Relaxed structures: YScCu

Films of YScCu with (110) faces were cut to different thicknesses. Each has the bulk's composition, and bare surfaces. Indices refer to the conventional cell of the ordered crystal (I4mm). The in-plane lattice was held at the bulk's, and all atoms relaxed.

YScCu (I4mm), relaxed in r2SCAN+D3(BJ)-ATM:
{"group": "I4mm", "cell": {"a": 3.333, "c": 11.965}, "sites": [["Cu", "2a", 0, 0, 0.6605], ["Sc", "2a", 0, 0, 0.2771], ["Y", "2a", 0, 0, 0.0033]]}

The (110) surface of YScCu (I4mm), 7.0 Å film, relaxed in r2SCAN:
9
Lattice="6.4617 0.025 0 -1.7553 4.4027 0 0 0 17.6841" pbc="T T F"
Y 5.488 2.188 6.408
Sc 2.466 0.983 6.65
Cu 2.968 3.735 6.703
Y 0.046 0.018 8.842
Cu 3.893 1.552 8.842
Sc 1.485 3.143 8.842
Sc 2.466 0.983 11.034
Cu 2.968 3.735 10.981
Y 5.488 2.188 11.276

The (110) surface of YScCu (I4mm), 7.0 Å film, relaxed in PBEsol:
9
Lattice="6.3251 0.0006 0 -1.7346 4.3508 0 0 0 17.6841" pbc="T T F"
Y 5.386 2.147 6.467
Sc 2.388 0.952 6.678
Cu 2.891 3.674 6.726
Y 0.105 0.042 8.842
Cu 3.795 1.513 8.842
Sc 1.391 3.076 8.842
Sc 2.388 0.952 11.006
Cu 2.891 3.674 10.958
Y 5.386 2.147 11.217

The (110) surface of YScCu (I4mm), 7.0 Å film, relaxed in r2SCAN+D3(BJ)-ATM:
9
Lattice="6.4287 0.0257 0 -1.7458 4.3787 0 0 0 17.6841" pbc="T T F"
Y 5.463 2.178 6.407
Sc 2.449 0.976 6.648
Cu 2.955 3.715 6.71
Y 0.056 0.022 8.842
Cu 3.87 1.543 8.842
Sc 1.471 3.124 8.842
Sc 2.449 0.976 11.036
Cu 2.955 3.715 10.974
Y 5.463 2.178 11.277

The (110) surface of YScCu (I4mm), 9.4 Å film, relaxed in r2SCAN:
12
Lattice="6.4617 0.025 0 -1.7553 4.4027 0 0 0 20.0261" pbc="T T F"
Y 5.489 2.188 6.37
Sc 2.441 0.973 6.604
Cu 2.947 3.726 6.674
Cu 3.864 1.541 8.678
Y 4.699 4.425 8.783
Sc 1.584 3.183 8.85
Sc 2.461 0.981 11.176
Y 5.576 2.223 11.243
Cu 2.987 3.742 11.348
Cu 3.825 1.525 13.352
Sc 1.563 3.175 13.422
Y 4.611 4.39 13.656

The (110) surface of YScCu (I4mm), 9.4 Å film, relaxed in PBEsol:
12
Lattice="6.3251 0.0006 0 -1.7346 4.3508 0 0 0 20.0261" pbc="T T F"
Y 5.384 2.146 6.441
Sc 2.369 0.945 6.641
Cu 2.88 3.67 6.71
Cu 3.766 1.502 8.72
Y 0.039 0.016 8.809
Sc 1.491 3.116 8.853
Sc 2.358 0.94 11.173
Y -0.828 2.191 11.217
Cu 2.899 3.677 11.306
Cu 3.748 1.494 13.316
Sc 1.502 3.12 13.385
Y 4.516 4.322 13.585

The (110) surface of YScCu (I4mm), 9.4 Å film, relaxed in r2SCAN+D3(BJ)-ATM:
12
Lattice="6.4287 0.0257 0 -1.7458 4.3787 0 0 0 20.0261" pbc="T T F"
Y 5.463 2.178 6.373
Sc 2.426 0.967 6.609
Cu 2.933 3.707 6.683
Cu 3.844 1.532 8.684
Y 4.681 4.404 8.789
Sc 1.572 3.164 8.857
Sc 2.445 0.975 11.169
Y 5.554 2.214 11.237
Cu 2.971 3.722 11.342
Cu 3.805 1.517 13.343
Sc 1.553 3.157 13.417
Y 4.591 4.368 13.653

The (110) surface of YScCu (I4mm), 11.7 Å film, relaxed in r2SCAN:
15
Lattice="6.4617 0.025 0 -1.7553 4.4027 0 0 0 22.3681" pbc="T T F"
Y 5.496 2.191 6.392
Sc 2.452 0.978 6.601
Cu 2.958 3.73 6.658
Cu 3.849 1.535 8.739
Sc 1.571 3.178 8.819
Y 4.702 4.426 8.797
Sc 2.505 0.999 11.184
Y 5.524 2.202 11.184
Cu 2.912 3.712 11.184
Sc 1.571 3.178 13.549
Cu 3.849 1.535 13.629
Y 4.702 4.426 13.571
Cu 2.958 3.73 15.711
Sc 2.452 0.978 15.767
Y 5.496 2.191 15.976

The (110) surface of YScCu (I4mm), 11.7 Å film, relaxed in PBEsol:
15
Lattice="6.3251 0.0006 0 -1.7346 4.3508 0 0 0 22.3681" pbc="T T F"
Y 5.39 2.149 6.474
Sc 2.373 0.946 6.647
Cu 2.892 3.674 6.711
Y 0.068 0.027 8.831
Cu 3.742 1.492 8.771
Sc 1.484 3.113 8.839
Sc 2.398 0.956 11.184
Y 5.406 2.155 11.184
Cu 2.85 3.658 11.184
Y 0.068 0.027 13.537
Sc 1.484 3.113 13.529
Cu 3.742 1.492 13.597
Sc 2.373 0.946 15.721
Cu 2.892 3.674 15.657
Y 5.39 2.149 15.894

The (110) surface of YScCu (I4mm), 11.7 Å film, relaxed in r2SCAN+D3(BJ)-ATM:
15
Lattice="6.4287 0.0257 0 -1.7458 4.3787 0 0 0 22.3681" pbc="T T F"
Y 5.471 2.181 6.402
Sc 2.436 0.971 6.609
Cu 2.943 3.711 6.674
Cu 3.827 1.526 8.747
Y 0.004 0.001 8.809
Sc 1.559 3.159 8.83
Sc 2.488 0.992 11.184
Y 5.498 2.192 11.184
Cu 2.9 3.694 11.184
Sc 1.559 3.159 13.538
Y 0.004 0.001 13.559
Cu 3.827 1.526 13.621
Cu 2.943 3.711 15.694
Sc 2.436 0.971 15.759
Y 5.471 2.181 15.967

The (110) surface of YScCu (I4mm), 14.1 Å film, relaxed in r2SCAN:
18
Lattice="6.4617 0.025 0 -1.7553 4.4027 0 0 0 24.7102" pbc="T T F"
Y 5.494 2.19 6.358
Sc 2.442 0.974 6.566
Cu 2.959 3.731 6.642
Cu 3.856 1.537 8.663
Y 0 0 8.775
Sc 1.578 3.181 8.799
Sc 2.502 0.997 11.136
Y 5.532 2.206 11.182
Cu 2.905 3.71 11.268
Cu 3.783 1.508 13.442
Y 4.655 4.407 13.529
Sc 1.624 3.199 13.574
Sc 2.456 0.979 15.912
Y -0.878 2.201 15.935
Cu 2.978 3.739 16.048
Cu 3.836 1.53 18.068
Sc 1.564 3.175 18.144
Y 4.616 4.392 18.352

The (110) surface of YScCu (I4mm), 14.1 Å film, relaxed in PBEsol:
18
Lattice="6.3251 0.0006 0 -1.7346 4.3508 0 0 0 24.7102" pbc="T T F"
Y 5.386 2.147 6.452
Sc 2.37 0.945 6.631
Cu 2.893 3.675 6.708
Cu 3.755 1.497 8.733
Y 0.054 0.021 8.828
Sc 1.491 3.116 8.83
Sc 2.412 0.962 11.16
Y 5.43 2.165 11.194
Cu 2.832 3.65 11.245
Cu 3.699 1.475 13.465
Y 4.563 4.34 13.516
Sc 1.544 3.137 13.55
Sc 2.359 0.94 15.88
Y -0.813 2.197 15.883
Cu 2.888 3.672 15.978
Cu 3.761 1.499 18.002
Sc 1.502 3.12 18.079
Y 4.518 4.323 18.258

The (110) surface of YScCu (I4mm), 14.1 Å film, relaxed in r2SCAN+D3(BJ)-ATM:
18
Lattice="6.4287 0.0257 0 -1.7458 4.3787 0 0 0 24.7102" pbc="T T F"
Y 5.469 2.18 6.376
Sc 2.427 0.967 6.584
Cu 2.944 3.711 6.664
Cu 3.834 1.529 8.683
Y 0.006 0.002 8.794
Sc 1.564 3.161 8.816
Sc 2.486 0.991 11.144
Y 5.51 2.197 11.189
Cu 2.892 3.69 11.264
Cu 3.764 1.501 13.446
Y 4.637 4.386 13.521
Sc 1.613 3.18 13.566
Sc 2.437 0.972 15.895
Y -0.867 2.192 15.916
Cu 2.961 3.718 16.027
Cu 3.817 1.522 18.046
Sc 1.554 3.157 18.126
Y 4.596 4.37 18.334
